Computed properties of Cu4SiGe (Imma)

Cu4SiGe was derived from Mg2Ge (Fm-3m) by replacing Mg by Cu, then relaxing it anew from a structure of space group P4/nmm, then replacing 50% of the Ge by Si in an ordered pattern.

Method
The geometry is from r2SCAN (VASP, 500 eV cutoff) under symmetry constraints. Single-point runs followed with the hybrid HSE06 (VASP). Values from PBEsol (GPAW) and the machine-learned potential PET-OMAD-S follow a separate relaxation.

Computing times, on virtual CPUs of a shared Intel Xeon server
Method | k-points | One run
r2SCAN (VASP) | 6×6×6 | not given
r2SCAN (GPAW) | 6×6×6 | 4.5 min on 8 CPUs
PBEsol (GPAW) | 6×6×6 | 2.6 min on 8 CPUs
SCAN+rVV10 (VASP) | 6×6×6 | not given
HSE06 (VASP) | 6×6×6 | not given
PET-OMAD-S | n/a | under 1 s on 1 CPU
One run is the wall time to compute the 12-atom cell from scratch, at fixed geometry with those k-points, plus any analysis of its bands, orbitals and charges, which differs between methods. HSE06 (VASP) takes its exact exchange from every second k-point along each axis.

HSE06 tends to make a metal's bands too wide and its moments too large, so a GGA is often nearer to measurement. The density of states is a broadened average over interpolated bands, and can be 20% or more from the value at the Fermi level itself. The k-mesh alone can make changes of about 3% in the density of states, so its trend here is hardly resolved.

Structure
{"space_group": "Imma (No. 74)", "abc_angstrom": [5.177, 5.177, 11.752], "angles": [90, 90, 90], "sites": [["Cu", "8f", 0.2515, 0, 0], ["Cu", "4e", 0, 0.75, 0.1563], ["Cu", "4e", 0, 0.25, 0.3508], ["Si", "4e", 0, 0.25, 0.6425], ["Ge", "4e", 0, 0.25, 0.1486]]}

Stability
At 0 K, PET-OMAD-S finds almost no stiffness against one strain. In r2SCAN it is unstable against its elements.

Properties
Property | Method and value
Formation energy (eV/atom) | r2SCAN gives 0.067, PBEsol gives 0.006, PET-OMAD-S gives −0.009
Volume per atom (Å³) | r2SCAN gives 13.13, PBEsol gives 13.05, PET-OMAD-S gives 12.95
Density of states within 0.4 eV of E_F (states/eV per atom) | r2SCAN gives 0.32, HSE06 gives 0.25, PBEsol gives 0.33

It has no band gap in r2SCAN. It has none in HSE06 either.